AgInSn (Cm)

The starting structure is that of In (I4/mmm), with 1/3 of the In replaced by Sn and 1/3 of the In replaced by Ag in one ordered arrangement.

How was it computed?
PBE: plane-wave DFT (Quantum ESPRESSO), gave the structure
PET-OMat-S: machine-learned potential, relaxed for itself

Computing times, on virtual CPUs of a shared server
Method | k-points | One run
PBE (Quantum ESPRESSO) | 10×10×13 | 4.2 min on 8 CPUs
PET-OMat-S | n/a | under 1 s on 1 CPU
One run is the wall time to compute the 3-atom cell from scratch, at fixed geometry with those k-points, plus any analysis of its bands, orbitals and charges, which differs between methods.

The density of states is a broadened average over interpolated bands, and can be 20% or more from the value at the Fermi level itself. The Fermi velocity is from interpolated bands, which at times puts it 10 to 20% too low.

Where are the atoms?
The crystal is monoclinic (Cm). Its primitive cell in POSCAR format:
AgInSn
1.0
5.5092 -2.1268 0.1414
5.5092 2.1268 0.1414
-0.908 0 3.0054
Ag In Sn
1 1 1
Direct
0.6675 0.6675 0.6669
0.3195 0.3195 0.3175
0.013 0.013 0.0156

What does the calculation predict?
Formation energy (eV/atom): PBE gives 0.056, PET-OMat-S gives 0.037
Volume per atom (Å³): PBE gives 23.66, PET-OMat-S gives 24.04
Bulk modulus (GPa): PET-OMat-S gives 47
Density of states at E_F (states/eV per atom): PBE gives 0.43
Mean Fermi velocity (10⁵ m/s): PBE gives 10.1

It has no band gap in PBE. With 13×13×17 k-points in place of 10×10×13, PBE gives a mean Fermi velocity of 11.2 × 10⁵ m/s.

What is known of its stability?
At 0 K, PET-OMat-S finds a vibration that is very soft or unstable. In PBE it is unstable against its elements.